Computed properties of La2AsTe (P4/mmm)

The starting structure is a calculated one from the Alexandria database (agm003163786).

r2SCAN: meta-GGA DFT (our DFT code), gave the structure
PBEsol: plane-wave DFT (our DFT code), relaxed for itself

Computing times, on virtual CPUs of a shared AMD EPYC server
Method | k-points | One run
r2SCAN (our DFT code) | 8×8×6 | 37 s on 1 CPU
PBEsol (our DFT code) | 8×8×6 | 28 s on 1 CPU
SCAN (GPAW) | 8×8×6 | not given
MS0 (VASP) | 8×8×6 | not given
HSE06 (our DFT code) | 7×7×5 | 57 s on 4 CPUs
HISS+SOC (our DFT code) | 7×7×5 | 4.3 min on 12 CPUs
RPA@r2SCAN (VASP) | n/a | not given
One run is the wall time to compute the 4-atom cell from scratch, at fixed geometry with those k-points, plus any analysis of its bands, orbitals and charges, which differs between methods. The RPA's time for a cell covers about twenty starts of its program, on the primitive cell and several k-meshes, which count as one run.

The plasma energy is the unscreened one, from the bands' slopes on the Fermi surface, which was sampled on a fine grid of its own, and not on the k-mesh. It is not the plasmon's energy, which is shifted by transitions between bands. Among metals that have been measured, Drude fits to optical data mostly come within 10% of such values for simple and noble metals. They are up to about 40% lower for transition metals and their compounds, and lower still for strongly correlated ones. The mean over directions is a root mean square. The resistivity is only the part that phonons cause in a perfect, ordered crystal, by the Boltzmann equation with harmonic phonons and no thermal expansion. In tests, half of 74 compounds measured 1.1 to 2 times r2SCAN's value, or 1.2 to 2.1 times PBEsol's, in part from their defects. A quarter measured more, carbides often several times as much, and a few about a third less than was computed. The mean over directions is the inverse of the mean conductivity, and is near a polycrystal's value.

Method | Formation energy (eV/atom) | Volume per atom (Å³) | Resistivity from phonons at 300 K (mean over directions), in μΩ cm | Drude plasma energy (mean over directions), in eV
r2SCAN | −1.836 | 31.96 | 23.2 | 3.97
PBEsol | −1.568 | 30.57 | 21.3 | 3.96

It has no band gap in r2SCAN. It has none in HSE06 or HISS+SOC either.

At 0 K, r2SCAN finds no imaginary vibration in a supercell of 72 atoms. The RPA's numerical error is about 5 meV per atom in a crystal with a clear gap and 15 in one without, or at times three times that, so it doesn't resolve smaller differences. In RPA@r2SCAN (VASP), at the r2SCAN geometry, this crystal's formation energy from the elements is −1.673 eV/atom.

The crystal is tetragonal (P4/mmm). Its primitive cell in JSON:
{"lattice_angstrom": [[4.4905, 0.0, 0.0], [0.0, 4.4905, 0.0], [0.0, 0.0, 6.3398]], "species": ["As", "Te", "La", "La"], "fractional": [[0.0, 0.0, 0.5], [0.5, 0.5, 0.0], [0.0, 0.0, 0.0], [0.5, 0.5, 0.5]]}